Relaxed structures: Pt3Sn

Biaxial strain was applied to Pt3Sn in the (001) plane. Positive strain is tensile. The atoms and the rest of the lattice relaxed, so that the only stress is the imposed one.

Pt3Sn (Pm-3m), relaxed in MS0 (VASP):
{"group": "Pm-3m", "cell": {"a": 3.98}, "sites": [["Pt", "3c", 0, 0.5, 0.5], ["Sn", "1a", 0, 0, 0]]}

Pt3Sn (Pm-3m), -2% biaxial strain in the (001) plane, relaxed in r2SCAN (our DFT code):
{"group": "P4/mmm", "cell": {"a": 3.945, "c": 4.128}, "sites": [["Pt", "1c", 0.5, 0.5, 0], ["Pt", "2e", 0, 0.5, 0.5], ["Sn", "1a", 0, 0, 0]]}

Pt3Sn (Pm-3m), -2% biaxial strain in the (001) plane, relaxed in PBEsol (our DFT code):
{"group": "P4/mmm", "cell": {"a": 3.926, "c": 4.108}, "sites": [["Pt", "1c", 0.5, 0.5, 0], ["Pt", "2e", 0, 0.5, 0.5], ["Sn", "1a", 0, 0, 0]]}

Pt3Sn (Pm-3m), -2% biaxial strain in the (001) plane, relaxed in MS0 (VASP):
{"group": "P4/mmm", "cell": {"a": 3.9, "c": 4.079}, "sites": [["Pt", "1c", 0.5, 0.5, 0], ["Pt", "2e", 0, 0.5, 0.5], ["Sn", "1a", 0, 0, 0]]}

Pt3Sn (Pm-3m), -2% biaxial strain in the (001) plane, relaxed in r2SCAN+SOC (our DFT code):
{"group": "P4/mmm", "cell": {"a": 3.943, "c": 4.126}, "sites": [["Pt", "1c", 0.5, 0.5, 0], ["Pt", "2e", 0, 0.5, 0.5], ["Sn", "1a", 0, 0, 0]]}

Pt3Sn (Pm-3m), -2% biaxial strain in the (001) plane, relaxed in HSE06 (our DFT code):
{"group": "P4/mmm", "cell": {"a": 3.934, "c": 4.118}, "sites": [["Pt", "1c", 0.5, 0.5, 0], ["Pt", "2e", 0, 0.5, 0.5], ["Sn", "1a", 0, 0, 0]]}

Pt3Sn (Pm-3m), -2% biaxial strain in the (001) plane, relaxed in rev-vdW-DF2 (CP2K):
{"group": "P4/mmm", "cell": {"a": 3.986, "c": 4.17}, "sites": [["Pt", "1c", 0.5, 0.5, 0], ["Pt", "2e", 0, 0.5, 0.5], ["Sn", "1a", 0, 0, 0]]}

Pt3Sn (Pm-3m), -1% biaxial strain in the (001) plane, relaxed in MS0 (VASP):
{"group": "P4/mmm", "cell": {"a": 3.94, "c": 4.03}, "sites": [["Pt", "1c", 0.5, 0.5, 0], ["Pt", "2e", 0, 0.5, 0.5], ["Sn", "1a", 0, 0, 0]]}

Pt3Sn (Pm-3m), -1% biaxial strain in the (001) plane, relaxed in HSE06 (our DFT code):
{"group": "P4/mmm", "cell": {"a": 3.974, "c": 4.062}, "sites": [["Pt", "1c", 0.5, 0.5, 0], ["Pt", "2e", 0, 0.5, 0.5], ["Sn", "1a", 0, 0, 0]]}

Pt3Sn (Pm-3m), -1% biaxial strain in the (001) plane, relaxed in rev-vdW-DF2 (CP2K):
{"group": "P4/mmm", "cell": {"a": 4.026, "c": 4.118}, "sites": [["Pt", "1c", 0.5, 0.5, 0], ["Pt", "2e", 0, 0.5, 0.5], ["Sn", "1a", 0, 0, 0]]}

Pt3Sn (Pm-3m), +1% biaxial strain in the (001) plane, relaxed in MS0 (VASP):
{"group": "P4/mmm", "cell": {"a": 4.02, "c": 3.936}, "sites": [["Pt", "1c", 0.5, 0.5, 0], ["Pt", "2e", 0, 0.5, 0.5], ["Sn", "1a", 0, 0, 0]]}

Pt3Sn (Pm-3m), +1% biaxial strain in the (001) plane, relaxed in HSE06 (our DFT code):
{"group": "P4/mmm", "cell": {"a": 4.055, "c": 3.964}, "sites": [["Pt", "1c", 0.5, 0.5, 0], ["Pt", "2e", 0, 0.5, 0.5], ["Sn", "1a", 0, 0, 0]]}

Pt3Sn (Pm-3m), +1% biaxial strain in the (001) plane, relaxed in rev-vdW-DF2 (CP2K):
{"group": "P4/mmm", "cell": {"a": 4.108, "c": 4.016}, "sites": [["Pt", "1c", 0.5, 0.5, 0], ["Pt", "2e", 0, 0.5, 0.5], ["Sn", "1a", 0, 0, 0]]}

Pt3Sn (Pm-3m), +2% biaxial strain in the (001) plane, relaxed in MS0 (VASP):
{"group": "P4/mmm", "cell": {"a": 4.06, "c": 3.885}, "sites": [["Pt", "1c", 0.5, 0.5, 0], ["Pt", "2e", 0, 0.5, 0.5], ["Sn", "1a", 0, 0, 0]]}

Pt3Sn (Pm-3m), +2% biaxial strain in the (001) plane, relaxed in HSE06 (our DFT code):
{"group": "P4/mmm", "cell": {"a": 4.095, "c": 3.914}, "sites": [["Pt", "1c", 0.5, 0.5, 0], ["Pt", "2e", 0, 0.5, 0.5], ["Sn", "1a", 0, 0, 0]]}

Pt3Sn (Pm-3m), +2% biaxial strain in the (001) plane, relaxed in rev-vdW-DF2 (CP2K):
{"group": "P4/mmm", "cell": {"a": 4.148, "c": 3.965}, "sites": [["Pt", "1c", 0.5, 0.5, 0], ["Pt", "2e", 0, 0.5, 0.5], ["Sn", "1a", 0, 0, 0]]}

Pt3Sn (Pm-3m), +2% biaxial strain in the (001) plane, other dimensions held, relaxed in MS0 (VASP):
{"group": "P4/mmm", "cell": {"a": 4.06, "c": 3.98}, "sites": [["Pt", "1c", 0.5, 0.5, 0], ["Pt", "2e", 0, 0.5, 0.5], ["Sn", "1a", 0, 0, 0]]}

Pt3Sn (Pm-3m), +2% biaxial strain in the (001) plane, other dimensions held, relaxed in HSE06 (our DFT code):
{"group": "P4/mmm", "cell": {"a": 4.095, "c": 4.014}, "sites": [["Pt", "1c", 0.5, 0.5, 0], ["Pt", "2e", 0, 0.5, 0.5], ["Sn", "1a", 0, 0, 0]]}

Pt3Sn (Pm-3m), +2% biaxial strain in the (001) plane, other dimensions held, relaxed in rev-vdW-DF2 (CP2K):
{"group": "P4/mmm", "cell": {"a": 4.148, "c": 4.067}, "sites": [["Pt", "1c", 0.5, 0.5, 0], ["Pt", "2e", 0, 0.5, 0.5], ["Sn", "1a", 0, 0, 0]]}
